Relaxed structures from a DFT study of Ce on Si's site in Si2ON2 (Cmc21)

They can include metastable forms and reference structures, such as a clean host or a free molecule. Learned potentials proposed many of the starting structures, and made any amorphous part.

A periodic cell (CeN32O16Si31, charge -2, atomic moments summing to 1.5 μB), relaxed in r2SCAN:
80
Lattice="8.8846 -5.5009 0 -8.8846 -5.5009 0 0 -5.5009 -9.712" pbc="T T T"
Si -2.988 -12.931 -9.706
Si -1.597 -10.209 -9.697
O -4.538 -12.496 -9.554
Si 7.181 -10.156 -9.558
O -0.011 -9.906 -9.455
N 6.86 -11.751 -8.965
N -1.979 -11.726 -8.955
N 1.96 -11.715 -8.991
N -2.547 -8.969 -8.968
N 2.52 -8.974 -9.004
N 1.779 -6.277 -8.994
N 6.109 -8.938 -8.92
N -6.001 -8.82 -8.911
O 8.353 -10.144 -8.224
Si -1.388 -6.11 -7.376
Si 1.599 -11.868 -7.308
Si -1.557 -11.848 -7.289
Si -5.854 -9.073 -7.283
Si 2.816 -9.066 -7.313
Si 1.562 -6.31 -7.346
Si 5.915 -9.072 -7.218
Si -2.77 -9.019 -7.249
O 0.018 -12.236 -7.111
O -4.312 -9.403 -6.853
O 4.354 -9.388 -6.927
O 0.048 -6.682 -6.824
N -6.843 -10.317 -6.572
N 1.885 -10.325 -6.58
N -2.385 -7.511 -6.554
N 2.516 -7.547 -6.573
N -2.505 -13.054 -6.513
N 2.557 -13.071 -6.546
N -1.83 -10.31 -6.544
N 6.731 -10.35 -6.424
Si -1.517 -10.152 -4.855
Si 1.609 -10.195 -4.883
Si -5.985 -7.463 -4.888
Si -2.823 -7.41 -4.911
Si 2.912 -7.426 -4.919
Si -1.587 -4.695 -4.854
Si 1.597 -4.71 -4.922
Si 6.059 -7.401 -4.835
O 0.013 -4.405 -4.694
O 0.052 -9.816 -4.569
O -4.414 -7.132 -4.615
O 4.479 -7.072 -4.604
N 1.902 -11.761 -4.213
N 2.605 -8.954 -4.202
N -1.89 -11.665 -4.097
N -6.39 -8.971 -4.137
N -2.464 -8.923 -4.106
N 6.475 -8.901 -4.089
N -1.947 -6.185 -4.064
N 1.958 -6.219 -4.124
Si 2.979 -9.116 -2.524
Si 1.57 -6.392 -2.457
Si -7.252 -6.342 -2.511
Si 2.832 -3.616 -2.461
Si -2.896 -9.101 -2.44
Si -1.588 -6.377 -2.41
Si 7.337 -6.284 -2.402
Si -2.754 -3.568 -2.434
O 0.042 -11.982 -2.166
O -4.477 -9.409 -2.242
O 4.554 -9.284 -2.218
O -0.007 -6.744 -2.184
N 2.164 -10.404 -1.932
N 2.448 -7.662 -1.677
N -6.454 -7.638 -1.715
N -2.535 -7.594 -1.656
N 6.556 -7.616 -1.669
N -1.912 -4.857 -1.665
N 1.921 -4.876 -1.703
N -2.062 -10.349 -1.64
Ce 0.948 -9.666 -0.155
O 4.521 -6.883 -0.066
Si 3.002 -7.388 -0.03
Si 1.573 -4.702 -0.021
Si -2.847 -1.95 -0.041
Si 2.761 -1.888 -0.027
